Relaxed structures: Ag4Sn

In Ag4Sn, every Sn atom was replaced by Sb, Pb or Bi. Each began in the structure of Ag4Sn, and the atoms and the lattice relaxed within its symmetry.

Ag4Sn (C2/m), relaxed in r2SCAN+SOC (our DFT code):
{"group": "C2/m", "cell": {"a": 9.266, "b": 4.248, "c": 6.543, "beta": 134.25}, "sites": [["Ag", "4i", 0.1015, 0.5, 0.797], ["Ag", "4i", 0.1958, 0, 0.5937], ["Sn", "2a", 0, 0, 0]]}

Ag4Sn (C2/m), relaxed in MS-PBEl (VASP):
{"group": "C2/m", "cell": {"a": 9.218, "b": 4.237, "c": 6.509, "beta": 134.18}, "sites": [["Ag", "4i", 0.102, 0.5, 0.798], ["Ag", "4i", 0.1964, 0, 0.5938], ["Sn", "2a", 0, 0, 0]]}

Ag4Sb (C2/m), relaxed in r2SCAN (our DFT code):
{"group": "C2/m", "cell": {"a": 9.392, "b": 4.237, "c": 6.661, "beta": 134.24}, "sites": [["Ag", "4i", 0.0993, 0.5, 0.7911], ["Ag", "4i", 0.1931, 0, 0.5924], ["Sb", "2a", 0, 0, 0]]}

Ag4Sb (C2/m), relaxed in PBEsol (our DFT code):
{"group": "C2/m", "cell": {"a": 9.287, "b": 4.166, "c": 6.578, "beta": 134.3}, "sites": [["Ag", "4i", 0.1003, 0.5, 0.793], ["Ag", "4i", 0.1942, 0, 0.5929], ["Sb", "2a", 0, 0, 0]]}

Ag4Sb (C2/m), relaxed in r2SCAN+SOC (our DFT code):
{"group": "C2/m", "cell": {"a": 9.381, "b": 4.237, "c": 6.655, "beta": 134.18}, "sites": [["Ag", "4i", 0.0993, 0.5, 0.7908], ["Ag", "4i", 0.1931, 0, 0.5923], ["Sb", "2a", 0, 0, 0]]}

Ag4Sb (C2/m), relaxed in MS-PBEl (VASP):
{"group": "C2/m", "cell": {"a": 9.342, "b": 4.209, "c": 6.617, "beta": 134.18}, "sites": [["Ag", "4i", 0.1009, 0.5, 0.794], ["Ag", "4i", 0.1946, 0, 0.5927], ["Sb", "2a", 0, 0, 0]]}

Ag4Pb (C2/m), relaxed in PBEsol (our DFT code) (doubtful: the cells may differ in a second way, such as a distortion that only some of them made, so their differences needn't come from the stated change):
{"group": "C2/m", "cell": {"a": 10.39, "b": 3.415, "c": 7.384, "beta": 133.93}, "sites": [["Ag", "4i", 0.116, 0.5, 0.4392], ["Ag", "4i", 0.1773, 0, 0.7935], ["Pb", "2a", 0, 0, 0]]}

Ag4Pb (C2/m), relaxed in r2SCAN+SOC (our DFT code) (doubtful: the cells may differ in a second way, such as a distortion that only some of them made, so their differences needn't come from the stated change):
{"group": "C2/m", "cell": {"a": 10.575, "b": 3.425, "c": 7.514, "beta": 133.96}, "sites": [["Ag", "4i", 0.116, 0.5, 0.44], ["Ag", "4i", 0.1763, 0, 0.7925], ["Pb", "2a", 0, 0, 0]]}

Ag4Pb (C2/m), relaxed in MS-PBEl (VASP) (doubtful: the cells may differ in a second way, such as a distortion that only some of them made, so their differences needn't come from the stated change):
{"group": "C2/m", "cell": {"a": 10.454, "b": 3.452, "c": 7.439, "beta": 133.69}, "sites": [["Ag", "4i", 0.114, 0.5, 0.436], ["Ag", "4i", 0.1791, 0, 0.7935], ["Pb", "2a", 0, 0, 0]]}

Ag4Bi (C2/m), relaxed in PBEsol (our DFT code):
{"group": "C2/m", "cell": {"a": 9.512, "b": 4.161, "c": 6.753, "beta": 134.46}, "sites": [["Ag", "4i", 0.0963, 0.5, 0.7851], ["Ag", "4i", 0.1906, 0, 0.5927], ["Bi", "2a", 0, 0, 0]]}

Ag4Bi (C2/m), relaxed in r2SCAN+SOC (our DFT code):
{"group": "C2/m", "cell": {"a": 9.626, "b": 4.236, "c": 6.85, "beta": 134.41}, "sites": [["Ag", "4i", 0.0936, 0.5, 0.7805], ["Ag", "4i", 0.1889, 0, 0.5926], ["Bi", "2a", 0, 0, 0]]}

Ag4Bi (C2/m), relaxed in MS-PBEl (VASP):
{"group": "C2/m", "cell": {"a": 9.58, "b": 4.214, "c": 6.802, "beta": 134.43}, "sites": [["Ag", "4i", 0.0959, 0.5, 0.7851], ["Ag", "4i", 0.1912, 0, 0.5937], ["Bi", "2a", 0, 0, 0]]}

Ag4Bi (C2/m), relaxed in HSE06 (our DFT code):
{"group": "C2/m", "cell": {"a": 9.736, "b": 4.181, "c": 6.921, "beta": 134.32}, "sites": [["Ag", "4i", 0.0969, 0.5, 0.7854], ["Ag", "4i", 0.1905, 0, 0.5911], ["Bi", "2a", 0, 0, 0]]}

Ag4Bi (C2/m), held on the lattice of Ag4Sn, relaxed in r2SCAN (our DFT code):
{"group": "C2/m", "cell": {"a": 9.267, "b": 4.253, "c": 6.542, "beta": 134.23}, "sites": [["Ag", "4i", 0.0943, 0.5, 0.7857], ["Ag", "4i", 0.1927, 0, 0.5981], ["Bi", "2a", 0, 0, 0]]}

Ag4Bi (C2/m), held on the lattice of Ag4Sn, relaxed in PBEsol (our DFT code):
{"group": "C2/m", "cell": {"a": 9.168, "b": 4.195, "c": 6.475, "beta": 134.31}, "sites": [["Ag", "4i", 0.0952, 0.5, 0.7873], ["Ag", "4i", 0.1932, 0, 0.5977], ["Bi", "2a", 0, 0, 0]]}

Ag4Bi (C2/m), held on the lattice of Ag4Sn, relaxed in r2SCAN+SOC (our DFT code):
{"group": "C2/m", "cell": {"a": 9.26, "b": 4.25, "c": 6.538, "beta": 134.21}, "sites": [["Ag", "4i", 0.094, 0.5, 0.7849], ["Ag", "4i", 0.1922, 0, 0.5978], ["Bi", "2a", 0, 0, 0]]}

Ag4Bi (C2/m), held on the lattice of Ag4Sn, relaxed in MS-PBEl (VASP):
{"group": "C2/m", "cell": {"a": 9.217, "b": 4.237, "c": 6.508, "beta": 134.17}, "sites": [["Ag", "4i", 0.0956, 0.5, 0.7878], ["Ag", "4i", 0.1934, 0, 0.5975], ["Bi", "2a", 0, 0, 0]]}
